Relaxed structures: ZrAl3

Hydrostatic pressure was applied to ZrAl3. The atoms and the lattice relaxed at each pressure.

ZrAl3 (Pm-3m), relaxed in vdW-DF3-opt1 (Quantum ESPRESSO):
{"group": "Pm-3m", "cell": {"a": 4.077}, "sites": [["Al", "3c", 0, 0.5, 0.5], ["Zr", "1a", 0, 0, 0]]}

ZrAl3 (Pm-3m), relaxed in HISS (our DFT code):
{"group": "Pm-3m", "cell": {"a": 4.077}, "sites": [["Al", "3c", 0, 0.5, 0.5], ["Zr", "1a", 0, 0, 0]]}

ZrAl3 (Pm-3m), at 3 GPa, relaxed in r2SCAN (our DFT code):
{"group": "Pm-3m", "cell": {"a": 4.05}, "sites": [["Al", "3c", 0, 0.5, 0.5], ["Zr", "1a", 0, 0, 0]]}

ZrAl3 (Pm-3m), at 3 GPa, relaxed in PBEsol (our DFT code):
{"group": "Pm-3m", "cell": {"a": 4.036}, "sites": [["Al", "3c", 0, 0.5, 0.5], ["Zr", "1a", 0, 0, 0]]}

ZrAl3 (Pm-3m), at 3 GPa, relaxed in LDA (VASP):
{"group": "Pm-3m", "cell": {"a": 4.011}, "sites": [["Al", "3c", 0, 0.5, 0.5], ["Zr", "1a", 0, 0, 0]]}

ZrAl3 (Pm-3m), at 3 GPa, relaxed in vdW-DF3-opt1 (Quantum ESPRESSO):
{"group": "Pm-3m", "cell": {"a": 4.041}, "sites": [["Al", "3c", 0, 0.5, 0.5], ["Zr", "1a", 0, 0, 0]]}

ZrAl3 (Pm-3m), at 3 GPa, relaxed in r2SCAN+SOC (our DFT code):
{"group": "Pm-3m", "cell": {"a": 4.05}, "sites": [["Al", "3c", 0, 0.5, 0.5], ["Zr", "1a", 0, 0, 0]]}

ZrAl3 (Pm-3m), at 3 GPa, relaxed in HSE06 (our DFT code):
{"group": "Pm-3m", "cell": {"a": 4.05}, "sites": [["Al", "3c", 0, 0.5, 0.5], ["Zr", "1a", 0, 0, 0]]}

ZrAl3 (Pm-3m), at 3 GPa, relaxed in HISS (our DFT code):
{"group": "Pm-3m", "cell": {"a": 4.043}, "sites": [["Al", "3c", 0, 0.5, 0.5], ["Zr", "1a", 0, 0, 0]]}

ZrAl3 (Pm-3m), at 6 GPa, relaxed in r2SCAN (our DFT code):
{"group": "Pm-3m", "cell": {"a": 4.019}, "sites": [["Al", "3c", 0, 0.5, 0.5], ["Zr", "1a", 0, 0, 0]]}

ZrAl3 (Pm-3m), at 6 GPa, relaxed in PBEsol (our DFT code):
{"group": "Pm-3m", "cell": {"a": 4.004}, "sites": [["Al", "3c", 0, 0.5, 0.5], ["Zr", "1a", 0, 0, 0]]}

ZrAl3 (Pm-3m), at 6 GPa, relaxed in LDA (VASP):
{"group": "Pm-3m", "cell": {"a": 3.98}, "sites": [["Al", "3c", 0, 0.5, 0.5], ["Zr", "1a", 0, 0, 0]]}

ZrAl3 (Pm-3m), at 6 GPa, relaxed in vdW-DF3-opt1 (Quantum ESPRESSO):
{"group": "Pm-3m", "cell": {"a": 4.009}, "sites": [["Al", "3c", 0, 0.5, 0.5], ["Zr", "1a", 0, 0, 0]]}

ZrAl3 (Pm-3m), at 6 GPa, relaxed in r2SCAN+SOC (our DFT code):
{"group": "Pm-3m", "cell": {"a": 4.019}, "sites": [["Al", "3c", 0, 0.5, 0.5], ["Zr", "1a", 0, 0, 0]]}

ZrAl3 (Pm-3m), at 6 GPa, relaxed in HSE06 (our DFT code):
{"group": "Pm-3m", "cell": {"a": 4.018}, "sites": [["Al", "3c", 0, 0.5, 0.5], ["Zr", "1a", 0, 0, 0]]}

ZrAl3 (Pm-3m), at 6 GPa, relaxed in HISS (our DFT code):
{"group": "Pm-3m", "cell": {"a": 4.013}, "sites": [["Al", "3c", 0, 0.5, 0.5], ["Zr", "1a", 0, 0, 0]]}

ZrAl3 (Pm-3m), at 12 GPa, relaxed in r2SCAN (our DFT code):
{"group": "Pm-3m", "cell": {"a": 3.964}, "sites": [["Al", "3c", 0, 0.5, 0.5], ["Zr", "1a", 0, 0, 0]]}

ZrAl3 (Pm-3m), at 12 GPa, relaxed in PBEsol (our DFT code):
{"group": "Pm-3m", "cell": {"a": 3.949}, "sites": [["Al", "3c", 0, 0.5, 0.5], ["Zr", "1a", 0, 0, 0]]}

ZrAl3 (Pm-3m), at 12 GPa, relaxed in LDA (VASP):
{"group": "Pm-3m", "cell": {"a": 3.927}, "sites": [["Al", "3c", 0, 0.5, 0.5], ["Zr", "1a", 0, 0, 0]]}

ZrAl3 (Pm-3m), at 12 GPa, relaxed in vdW-DF3-opt1 (Quantum ESPRESSO):
{"group": "Pm-3m", "cell": {"a": 3.953}, "sites": [["Al", "3c", 0, 0.5, 0.5], ["Zr", "1a", 0, 0, 0]]}

ZrAl3 (Pm-3m), at 12 GPa, relaxed in r2SCAN+SOC (our DFT code):
{"group": "Pm-3m", "cell": {"a": 3.964}, "sites": [["Al", "3c", 0, 0.5, 0.5], ["Zr", "1a", 0, 0, 0]]}

ZrAl3 (Pm-3m), at 12 GPa, relaxed in HSE06 (our DFT code):
{"group": "Pm-3m", "cell": {"a": 3.963}, "sites": [["Al", "3c", 0, 0.5, 0.5], ["Zr", "1a", 0, 0, 0]]}

ZrAl3 (Pm-3m), at 12 GPa, relaxed in HISS (our DFT code):
{"group": "Pm-3m", "cell": {"a": 3.959}, "sites": [["Al", "3c", 0, 0.5, 0.5], ["Zr", "1a", 0, 0, 0]]}
